Relaxed structures: Zr2NiCu

Films of Zr2NiCu were cut with (001), (010) or (100) faces. Each has the bulk's composition, and bare surfaces. Indices refer to the conventional cell of the ordered crystal (P21/m). The in-plane lattice was held at the bulk's, and all atoms relaxed.

Zr2NiCu (P21/m), relaxed in PBEsol:
{"group": "P2_1/m", "cell": {"a": 5.396, "b": 4.142, "c": 6.479, "beta": 113.63}, "sites": [["Cu", "2e", 0.3767, 0.25, 0.71], ["Ni", "2e", 0.1611, 0.75, 0.8021], ["Zr", "2e", 0.1817, 0.75, 0.4172], ["Zr", "2e", 0.2821, 0.25, 0.0842]]}

The (001) surface of Zr2NiCu (P21/m), 11.9 Å film, relaxed in r2SCAN:
16
Lattice="5.4714 0 0 0 4.1726 0 0 0 23.8623" pbc="T T F"
Zr 1.346 1.043 6.61
Ni 4.12 1.043 7.267
Cu 2.64 3.129 7.542
Zr 5.332 3.129 8.413
Zr 2.901 1.043 9.41
Cu 0.198 1.043 10.156
Ni 4.208 3.129 10.738
Zr 1.497 3.129 11.494
Zr 4.192 1.043 12.368
Ni 1.481 1.043 13.124
Cu 0.02 3.129 13.706
Zr 2.788 3.129 14.452
Zr 0.357 1.043 15.45
Cu 3.049 1.043 16.321
Ni 1.569 3.129 16.596
Zr 4.343 3.129 17.252

The (001) surface of Zr2NiCu (P21/m), 11.9 Å film, relaxed in PBEsol:
16
Lattice="5.3961 0 0 0 4.1419 0 0 0 23.8623" pbc="T T F"
Zr 1.363 1.035 6.636
Ni 4.11 1.035 7.28
Cu 2.675 3.106 7.548
Zr 5.324 3.106 8.442
Zr 2.873 1.035 9.416
Cu 0.204 1.035 10.182
Ni 4.173 3.106 10.744
Zr 1.496 3.106 11.487
Zr 4.114 1.035 12.376
Ni 1.438 1.035 13.118
Cu 0.011 3.106 13.68
Zr 2.738 3.106 14.446
Zr 0.287 1.035 15.42
Cu 2.936 1.035 16.315
Ni 1.5 3.106 16.582
Zr 4.248 3.106 17.226

The (010) surface of Zr2NiCu (P21/m), 8.3 Å film, relaxed in r2SCAN:
16
Lattice="6.5098 -0.0152 0 -2.1849 5.0162 0 0 0 19.2153" pbc="T T F"
Zr 2.353 0.8 6.432
Cu 0.538 3.004 6.448
Ni 4.98 0.801 6.68
Zr 4.44 3.535 6.745
Zr 2.045 4.051 8.441
Ni -0.444 4.429 8.536
Zr -0.088 1.468 8.635
Cu 3.572 1.685 8.59
Cu 0.753 3.316 10.625
Zr 4.413 3.533 10.58
Ni 4.769 0.572 10.679
Zr 2.28 0.95 10.774
Zr -0.115 1.466 12.47
Ni -0.655 4.2 12.535
Cu 3.787 1.997 12.768
Zr 1.972 4.201 12.783

The (010) surface of Zr2NiCu (P21/m), 8.3 Å film, relaxed in PBEsol:
16
Lattice="6.478 0.0008 0 -2.1621 4.944 0 0 0 19.2153" pbc="T T F"
Zr 2.33 0.82 6.467
Cu 0.511 2.961 6.473
Ni 4.955 0.822 6.687
Zr 4.404 3.521 6.769
Zr 2.05 3.986 8.44
Ni -0.424 4.367 8.549
Cu 3.568 1.666 8.603
Zr -0.084 1.442 8.652
Cu 0.748 3.278 10.612
Zr 4.4 3.503 10.563
Ni 4.74 0.577 10.667
Zr 2.266 0.959 10.776
Zr -0.088 1.424 12.446
Ni -0.639 4.123 12.528
Cu 3.804 1.984 12.742
Zr 1.986 4.125 12.748

The (100) surface of Zr2NiCu (P21/m), 9.9 Å film, relaxed in r2SCAN:
16
Lattice="4.1726 0 0 0 6.5098 0 0 0 21.2985" pbc="T T F"
Zr 3.129 2.214 6.642
Ni 3.129 4.855 6.739
Cu 1.043 3.613 7.295
Zr 1.043 6.316 7.3
Cu 3.129 0.62 8.916
Zr 3.129 4.465 9.19
Zr 1.043 2.077 9.622
Ni 1.043 6.005 9.984
Ni 3.129 2.668 11.315
Zr 3.129 0.086 11.677
Zr 1.043 4.208 12.109
Cu 1.043 1.543 12.383
Zr 3.129 2.357 13.998
Cu 3.129 5.06 14.003
Ni 1.043 3.818 14.56
Zr 1.043 6.459 14.656

The (100) surface of Zr2NiCu (P21/m), 9.9 Å film, relaxed in PBEsol:
16
Lattice="4.1419 0 0 0 6.478 0 0 0 21.2985" pbc="T T F"
Zr 3.106 2.224 6.746
Ni 3.106 4.882 6.766
Cu 1.035 3.656 7.326
Zr 1.035 6.327 7.361
Cu 3.106 0.631 8.977
Zr 3.106 4.457 9.205
Zr 1.035 2.107 9.601
Ni 1.035 5.987 10.01
Ni 3.106 2.643 11.289
Zr 3.106 0.046 11.697
Zr 1.035 4.173 12.094
Cu 1.035 1.522 12.321
Zr 3.106 2.303 13.938
Cu 3.106 4.974 13.972
Ni 1.035 3.749 14.532
Zr 1.035 6.406 14.552
